Crystal record: AgMn3F7 (Imma)

The starting structure is that of NaCu3F7 (C2/c), with Cu replaced by Mn, and Na replaced by Ag.

Method
VASP relaxed the atoms and the lattice in PBE+U, with PBE PAW potentials (F, Mn_pv, Ag), a 520 eV cutoff, Gaussian smearing of 0.05 eV, U = 3.9 eV on Mn d and 4×4×4 k-points along the computed cell's own vectors. r2SCAN was run once at that geometry, with no U, from the same starting spins. The spins are collinear and spin–orbit coupling is left out, so no moment has an orbital part. An atom's moment is the part within a sphere round it, so the atoms' moments needn't add up to the cell's. In a test, such moments on V to Ni lay typically 0.2 to 0.4 μB from measured ordered moments. In a test, a search of spin orders like the one below ended with antiparallel spins for three in four known antiferromagnets, and with parallel ones for seven in eight ferromagnets.

Computing times, on virtual CPUs of a shared server
Method | k-points | Work | Runs | Total CPU time
PBE+U (VASP) | 4×4×4 | 1 cell of 22 atoms, relaxed | 6 | 5.5 h
r2SCAN (VASP) | 4×4×4 | 1 cell of 22 atoms, fixed geometry | 1 | 2.2 h
A total includes any relaxation, mostly from another method's geometry, and further runs for band edges, spin states, other properties or references, whose cells and meshes can differ.

A machine-learned potential finds that the relaxed structure, once disturbed, distorts and gains about 32 meV per atom or more. The PBE+U formation energy is against the pure elements, each relaxed by the same method but with no U on Mn. It includes the fitted corrections of Wang et al. (2021) that the Materials Project uses: −0.462 eV for each F and −1.668 eV for each Mn. In a test on known compounds, such values lay typically 0.05 eV per atom from measured enthalpies, and over 0.18 in one case of ten. It doesn't show whether the crystal is stable against other compounds.

Results
Net spin moment of the 22-atom cell: PBE+U gives 0.00 μB, r2SCAN gives 0.00 μB
Formation energy: PBE+U gives −2.589 eV/atom
Volume: PBE+U gives 14.26 Å³ per atom

In PBE+U the state given has antiparallel spins that cancel, and a gap at the computed k-points. Its spins started with sizes of 5 μB on Mn. The crystal was first relaxed from a start with parallel spins, and two other patterns of signs were then tried at that geometry. The lower lay 12 meV per atom of Mn below the first state, so it was relaxed in its turn and is the one given. The first had parallel spins, with a net moment of 30.00 μB for this cell. An order that wasn't tried may lie lower. The relaxation kept the symmetry of the atoms and their starting spins. Any distortions of under 0.02 Å were then averaged out. The crystal started in the space group C2/c and ended in Imma. That change may belong to this one state at 0 K, and need not be seen in a sample.

Structure
The crystal is orthorhombic (Imma). Its 22-atom cell in extended XYZ format, in Å:
22
Lattice="6.6334 -3.8419 -0.1443 6.6334 3.8419 -0.1443 -4.0208 0 6.2432" pbc="T T T"
F 5.628 -3.127 1.417
F 3.618 3.127 4.538
F 4.05 -0.07 0.4
F 7.206 -0.07 2.433
F 5.196 0.07 5.554
F 2.04 0.07 3.522
F 7.82 2.284 0.797
F 3.436 2.284 2.036
F 1.265 2.284 5.408
F 5.971 2.284 3.669
F 7.981 -2.284 0.547
F 3.275 -2.284 2.286
F 5.81 -2.284 3.918
F 1.426 -2.284 5.158
Mn 1.306 -1.921 3.049
Mn 3.317 1.921 -0.072
Mn -2.01 0 3.122
Mn 0 0 0
Mn 1.306 1.921 3.049
Mn 3.317 -1.921 -0.072
Ag 6.633 0 -0.144
Ag 4.623 0 2.977

Spin moments in μB, in the same order of atoms:
PBE+U: 0.00 0.00 0.00 0.00 0.00 0.00 −0.01 0.02 −0.01 0.02 −0.01 0.02 0.02 −0.01 4.67 4.67 4.65 −4.65 −4.68 −4.68 0.00 0.00
r2SCAN: 0.00 0.00 0.00 0.00 0.00 0.00 −0.02 0.04 −0.02 0.04 −0.02 0.04 0.04 −0.02 4.61 4.61 4.58 −4.58 −4.62 −4.62 0.00 0.00